Computed properties of Ru2PtNi (P-6m2)

The starting structure is that of Ru (P6_3/mmc), with 1/4 of the Ru replaced by Pt and 1/4 of the Ru replaced by Ni in one ordered arrangement.

We optimised the atoms and lattice with plane-wave PBEsol in VASP, keeping the symmetry. For comparison we relaxed it with the machine-learned potential PET-OMat-S.

Computing times, on virtual CPUs of a shared server
Method | k-points | One run
PBEsol (VASP) | 15×15×4 | 49 s on 1 CPU
r2SCAN+rVV10 (VASP) | 15×15×4 | 2.8 min on 4 CPUs
PET-OMat-S | n/a | under 1 s on 1 CPU
One run is the wall time to compute the 4-atom cell from scratch, at fixed geometry with those k-points, plus any analysis of its bands, orbitals and charges, which differs between methods.

The properties listed below are for a state with no moment on Ni. The plasma energy is the unscreened one, from the bands' slopes on the Fermi surface, which was sampled on a fine grid of its own, and not on the k-mesh. It is not the plasmon's energy, which is shifted by transitions between bands. Among metals that have been measured, Drude fits to optical data mostly come within 10% of such values for simple and noble metals. They are up to about 40% lower for transition metals and their compounds, and lower still for strongly correlated ones. The mean over directions is a root mean square. Spin-orbit coupling can matter with Pt: in tests on metals with 5d elements, it lowered the plasma energy by 5% typically and 17% at most. The product ρλ of resistivity and mean free path follows from the Fermi surface alone, which was sampled on a fine grid of its own, and not on the k-mesh. It assumes one mean free path λ for all electrons, and gives neither ρ nor λ by itself. The smaller it is, the less resistivity a thin film's or wire's surfaces add. As a guide to real films it is rough: among metals that have been measured, fits to resistivity against thickness match it for some, and are larger for most, at times tenfold. The mean over directions is a harmonic one. Spin-orbit coupling can matter with Pt: in tests on W and Pt, it raised ρλ by 10 to 25%.

The crystal is hexagonal (P-6m2). Its primitive cell in JSON:
{"lattice_angstrom": [[2.6856, 0.0, 0.0], [-1.3428, 2.3258, 0.0], [0.0, 0.0, 8.4265]], "species": ["Ni", "Ru", "Ru", "Pt"], "fractional": [[0.6667, 0.3333, 0.0], [0.3333, 0.6667, 0.764], [0.3333, 0.6667, 0.236], [0.6667, 0.3333, 0.5]]}

Property | Method and value
Formation energy (eV/atom) | PBEsol gives 0.158, PET-OMat-S gives 0.150
Volume per atom (Å³) | PBEsol gives 13.16, PET-OMat-S gives 13.62
Drude plasma energy (mean over directions), in eV | PBEsol gives 5.86
Resistivity times mean free path, ρλ (mean over directions), in 10⁻¹⁶ Ω m² | PBEsol gives 6.49

It has no band gap in PBEsol, and the states at the Fermi level are mainly Ru d and Ni d. Local-orbital vdW-DF2 in the program SIESTA disagrees on the volume per atom, giving 14.92 Å³.

At 0 K, PBEsol finds no imaginary vibration at the zone centre. In PBEsol it is unstable against its elements.